Relaxed structures: CoRuCu10

The Ru and Co atoms of CoRuCu10 were arranged in different patterns on the sites that they share. All patterns used one cell of 24 atoms with 4 of these sites, and the atoms and the lattice relaxed.

CoRuCu10 (Cm), Cm order, spin-polarized, relaxed in PBEsol:
{"group": "Cm", "cell": {"a": 4.967, "b": 8.362, "c": 6.743, "beta": 100.4}, "sites": [["Co", "2a", 0.4986, 0, 0.9979], ["Cu", "2a", 0.1642, 0.5, 0.6668], ["Cu", "2a", 0.1688, 0, 0.6664], ["Cu", "2a", 0.3326, 0.5, 0.3376], ["Cu", "2a", 0.3338, 0, 0.3368], ["Cu", "4b", 0.0557, 0.2547, 0.2203], ["Cu", "4b", 0.222, 0.2499, 0.8857], ["Cu", "4b", 0.3889, 0.2504, 0.5522], ["Ru", "2a", 0.4997, 0.5, 0.0023]]}

CoRuCu10 (Pm), spin-polarized, relaxed in PBEsol:
{"group": "Pm", "cell": {"a": 4.962, "b": 4.177, "c": 6.755, "beta": 100.48}, "sites": [["Co", "1a", 0.4991, 0, 0.9997], ["Cu", "1a", 0.1676, 0, 0.66], ["Cu", "1a", 0.3343, 0, 0.3308], ["Cu", "1a", 0.6616, 0, 0.6618], ["Cu", "1a", 0.829, 0, 0.3323], ["Cu", "1b", 0.1109, 0.5, 0.4442], ["Cu", "1b", 0.2798, 0.5, 0.1111], ["Cu", "1b", 0.4443, 0.5, 0.7805], ["Cu", "1b", 0.6094, 0.5, 0.4466], ["Cu", "1b", 0.7741, 0.5, 0.1128], ["Cu", "1b", 0.9436, 0.5, 0.7736], ["Ru", "1a", 0.9978, 0, 0.9962]]}

CoRuCu10 (Pm), spin-polarized, relaxed in r2SCAN (doubtful):
{"group": "Pm", "cell": {"a": 5.003, "b": 4.201, "c": 6.802, "beta": 100.54}, "sites": [["Co", "1a", 0.4984, 0, 0], ["Cu", "1a", 0.1674, 0, 0.6592], ["Cu", "1a", 0.3344, 0, 0.3319], ["Cu", "1a", 0.6619, 0, 0.6609], ["Cu", "1a", 0.8294, 0, 0.3332], ["Cu", "1b", 0.1111, 0.5, 0.4442], ["Cu", "1b", 0.2784, 0.5, 0.113], ["Cu", "1b", 0.4442, 0.5, 0.7779], ["Cu", "1b", 0.6095, 0.5, 0.4459], ["Cu", "1b", 0.7755, 0.5, 0.1149], ["Cu", "1b", 0.9444, 0.5, 0.7731], ["Ru", "1a", 0.997, 0, 0.9953]]}

CoRuCu10 (Cm), Imm2 order, spin-polarized, relaxed in PBEsol:
{"group": "Cm", "cell": {"a": 13.492, "b": 8.384, "c": 2.478, "beta": 100.52}, "sites": [["Co", "2a", 0.0018, 0.5, 0.9997], ["Cu", "2a", 0.166, 0.5, 0.6642], ["Cu", "2a", 0.1719, 0, 0.6697], ["Cu", "2a", 0.3298, 0.5, 0.328], ["Cu", "2a", 0.3371, 0, 0.3348], ["Cu", "4b", 0.112, 0.2531, 0.1107], ["Cu", "4b", 0.2777, 0.2497, 0.7762], ["Cu", "4b", 0.4447, 0.2433, 0.4431], ["Ru", "2a", 0.4996, 0.5, 0.9973]]}

CoRuCu10 (Cm), Imm2 order, spin-polarized, relaxed in r2SCAN (doubtful):
{"group": "Cm", "cell": {"a": 13.613, "b": 8.447, "c": 2.48, "beta": 100.45}, "sites": [["Co", "2a", 0.0018, 0.5, 0.9992], ["Cu", "2a", 0.1672, 0.5, 0.6651], ["Cu", "2a", 0.1722, 0, 0.6699], ["Cu", "2a", 0.3305, 0.5, 0.3285], ["Cu", "2a", 0.3368, 0, 0.3343], ["Cu", "4b", 0.1122, 0.2524, 0.1111], ["Cu", "4b", 0.2773, 0.2498, 0.776], ["Cu", "4b", 0.4435, 0.2449, 0.4422], ["Ru", "2a", 0.0006, 0, 0.9982]]}
